Relaxed structures: Ni2GaAs

A uniaxial stress strained Ni2GaAs along [010]. Positive strain is tensile. Indices refer to the conventional cell of the ordered crystal (Pmn21). The atoms and the rest of the lattice relaxed, so that the only stress is the imposed one.

Ni2GaAs (Pmn21), -1% uniaxial strain along [010], relaxed in PBE (VASP):
{"group": "Pmn2_1", "cell": {"a": 3.495, "b": 5.396, "c": 5.858}, "sites": [["As", "2a", 0, 0.4309, 0.0844], ["Ga", "2a", 0, 0.9481, 0.4095], ["Ni", "2a", 0, 0.2688, 0.6932], ["Ni", "2a", 0, 0.7465, 0.8129]]}

Ni2GaAs (Pmn21), +1% uniaxial strain along [010], relaxed in PBE (VASP):
{"group": "Pmn2_1", "cell": {"a": 3.453, "b": 5.505, "c": 5.833}, "sites": [["As", "2a", 0, 0.4297, 0.083], ["Ga", "2a", 0, 0.9493, 0.4105], ["Ni", "2a", 0, 0.27, 0.6918], ["Ni", "2a", 0, 0.7442, 0.8147]]}

Ni2GaAs (Pmn21), +2% uniaxial strain along [010], relaxed in PBE (VASP):
{"group": "Pmn2_1", "cell": {"a": 3.432, "b": 5.559, "c": 5.821}, "sites": [["As", "2a", 0, 0.429, 0.0822], ["Ga", "2a", 0, 0.9499, 0.4111], ["Ni", "2a", 0, 0.2706, 0.6911], ["Ni", "2a", 0, 0.7431, 0.8157]]}

Ni2GaAs (Pmn21), +2% uniaxial strain along [010], other dimensions held, relaxed in PBE (VASP):
{"group": "Pmn2_1", "cell": {"a": 3.473, "b": 5.559, "c": 5.846}, "sites": [["As", "2a", 0, 0.4302, 0.0832], ["Ga", "2a", 0, 0.9507, 0.41], ["Ni", "2a", 0, 0.2701, 0.6923], ["Ni", "2a", 0, 0.7428, 0.8146]]}
